Hexagonal Hf3Ti6Cr4Ni from first principles

The starting structure is that of Hf9Mo4Ni (P63/mmc), with Mo replaced by Cr, and the Hf on one of its sites replaced by Ti.

VASP relaxed the atoms and the lattice in PBE, with PBE PAW potentials (Ti_pv, Cr_pv, Ni_pv, Hf_pv), a 520 eV cutoff, Gaussian smearing of 0.1 eV and 4×4×4 k-points along the computed cell's own vectors. The spins are collinear and spin–orbit coupling is left out, so no moment has an orbital part. An atom's moment is the part within a sphere round it, so the atoms' moments needn't add up to the cell's.

Computing times, on virtual CPUs of a shared Intel Xeon server
Method | k-points | Work | Runs | Total CPU time
PBE (VASP) | 4×4×4 | 1 cell of 28 atoms, relaxed | 4 | 7.5 h
A total includes any relaxation, mostly from another method's geometry, and further runs for band edges, spin states, other properties or references, whose cells and meshes can differ.

The PBE formation energy is against the pure elements, each relaxed by the same method, and has no fitted corrections. In a test on known compounds, such values lay typically 0.05 eV per atom from measured enthalpies, and over 0.18 in one case of ten. It doesn't show whether the crystal is stable against other compounds.

The crystal is hexagonal, P63/mmc (No. 194), with a = 8.322 Å, c = 7.566 Å. These and the sites are of the conventional cell, and the computed one has 28 atoms.

Element | Site | Position | Spin moment in PBE (μB)
Ti | 12k | 0.1931, 0.3863, 0.0573 | 0.00
Cr | 6h | 0.2134, 0.1067, 1/4 | 0.00
Cr | 2a | 0, 0, 0 | 0.00
Ni | 2c | 1/3, 2/3, 1/4 | 0.00
Hf | 6h | 0.5396, 0.0793, 1/4 | 0.00

Property | Method and value
Net spin moment of the 28-atom cell | PBE gives 0.00 μB
Formation energy | PBE gives −0.081 eV/atom
Volume | PBE gives 16.21 Å³ per atom

In PBE the state given has no atom with a moment of 0.1 μB or more, and no gap or one of under 0.1 eV. Its spins started with sizes of 3 μB on Cr and 1.5 μB on Ni. The crystal was first relaxed from a start with parallel spins, and two other patterns of signs were then tried at that geometry. Both ended with much the same moments as the first. An order that wasn't tried may lie lower. The relaxation kept the symmetry of the atoms and their starting spins. Any distortions of under 0.02 Å were then averaged out.